Relaxed structures: TlNbOBr4

Shear strain was applied to TlNbOBr4 between [010] and [100]. The strain is the decrease of the right angle between them, in hundredths of a radian. Only the atoms relaxed in the strained cells.

TlNbOBr4 (C2), relaxed in rev-vdW-DF2 (CP2K):
{"group": "C2", "cell": {"a": 13.085, "b": 4.001, "c": 7.721, "beta": 107.72}, "sites": [["Br", "4c", 0.1437, 0.4875, 0.3375], ["Br", "4c", 0.148, 0.4875, 0.8087], ["Nb", "2b", 0, 0.5509, 0.5], ["O", "2b", 0, 0.9989, 0.5], ["Tl", "2a", 0, 0.9972, 0]]}

TlNbOBr4 (C2), +1.8% shear strain between [010] and [100], relaxed in r2SCAN+rVV10 (our DFT code):
7
Lattice="-1.9273 6.5131 -0.0325 2.044 6.5491 -0.0326 -0.0213 -2.3527 -7.2856" pbc="T T T"
Tl 2.013 4.196 -7.317
Br -0.007 6.545 -5.932
Br 0 3.113 -4.862
Nb 0.256 5.357 -3.675
O 2.022 5.372 -3.676
Br -0.007 7.597 -2.487
Br 0.005 4.163 -1.42

TlNbOBr4 (C2), +1.8% shear strain between [010] and [100], relaxed in rVV10 (our DFT code):
7
Lattice="-1.9406 6.5063 -0.0077 2.058 6.5422 -0.0078 -0.0215 -2.3784 -7.377" pbc="T T T"
Tl 2.024 4.162 -7.383
Br -0.005 6.544 -5.985
Br 0.002 3.061 -4.9
Nb 0.246 5.338 -3.696
O 2.041 5.352 -3.697
Br -0.004 7.609 -2.491
Br 0.006 4.125 -1.409

TlNbOBr4 (C2), +1.8% shear strain between [010] and [100], relaxed in rev-vdW-DF2 (CP2K):
7
Lattice="-1.9417 6.5249 -0.0187 2.0592 6.561 -0.0188 -0.0215 -2.3727 -7.3476" pbc="T T T"
Br -0.007 6.56 -5.968
Br 0.001 3.091 -4.881
Nb 0.251 5.36 -3.693
O 2.044 5.374 -3.692
Br -0.006 7.623 -2.504
Br 0.004 4.153 -1.419
Tl 2.049 6.558 -0.019

TlNbOBr4 (C2), +3.6% shear strain between [010] and [100], relaxed in r2SCAN+rVV10 (our DFT code):
7
Lattice="-1.869 6.4951 -0.0324 2.1023 6.5671 -0.0327 -0.0427 -2.3527 -7.2856" pbc="T T T"
Tl 2.05 4.212 -7.316
Br 0.034 6.545 -5.932
Br 0.052 3.114 -4.863
Nb 0.304 5.36 -3.675
O 2.07 5.389 -3.677
Br 0.036 7.596 -2.486
Br 0.059 4.163 -1.421

TlNbOBr4 (C2), +3.6% shear strain between [010] and [100], relaxed in rVV10 (our DFT code):
7
Lattice="-1.8818 6.4883 -0.0077 2.1168 6.5602 -0.0078 -0.043 -2.3784 -7.377" pbc="T T T"
Tl 2.062 4.178 -7.382
Br 0.037 6.543 -5.985
Br 0.052 3.063 -4.901
Nb 0.295 5.34 -3.697
O 2.09 5.37 -3.698
Br 0.041 7.608 -2.489
Br 0.06 4.125 -1.41

TlNbOBr4 (C2), +3.6% shear strain between [010] and [100], relaxed in rev-vdW-DF2 (CP2K):
7
Lattice="-1.8829 6.5069 -0.0186 2.118 6.579 -0.0188 -0.043 -2.3727 -7.3476" pbc="T T T"
Tl 2.064 4.2 -7.363
Br 0.036 6.559 -5.969
Br 0.051 3.092 -4.881
Nb 0.3 5.363 -3.693
O 2.092 5.392 -3.693
Br 0.04 7.622 -2.502
Br 0.057 4.153 -1.42

TlNbOBr4 (C2), +5.4% shear strain between [010] and [100], relaxed in r2SCAN+rVV10 (our DFT code):
7
Lattice="-1.8106 6.4771 -0.0323 2.1606 6.5851 -0.0328 -0.064 -2.3527 -7.2856" pbc="T T T"
Tl 2.087 4.23 -7.315
Br 0.075 6.543 -5.933
Br 0.103 3.115 -4.864
Nb 0.352 5.362 -3.675
O 2.118 5.406 -3.677
Br 0.079 7.595 -2.485
Br 0.113 4.163 -1.421

TlNbOBr4 (C2), +5.4% shear strain between [010] and [100], relaxed in rVV10 (our DFT code):
7
Lattice="-1.8231 6.4703 -0.0077 2.1755 6.5782 -0.0078 -0.0645 -2.3784 -7.377" pbc="T T T"
Tl 2.099 4.195 -7.381
Br 0.079 6.543 -5.986
Br 0.103 3.065 -4.903
Nb 0.344 5.343 -3.697
O 2.138 5.387 -3.699
Br 0.086 7.606 -2.486
Br 0.114 4.125 -1.411

TlNbOBr4 (C2), +5.4% shear strain between [010] and [100], relaxed in rev-vdW-DF2 (CP2K):
7
Lattice="-1.8241 6.4888 -0.0186 2.1768 6.5971 -0.0189 -0.0645 -2.3727 -7.3476" pbc="T T T"
Tl 2.101 4.217 -7.362
Br 0.079 6.559 -5.969
Br 0.101 3.095 -4.883
Nb 0.349 5.366 -3.693
O 2.14 5.409 -3.694
Br 0.085 7.62 -2.499
Br 0.11 4.152 -1.422
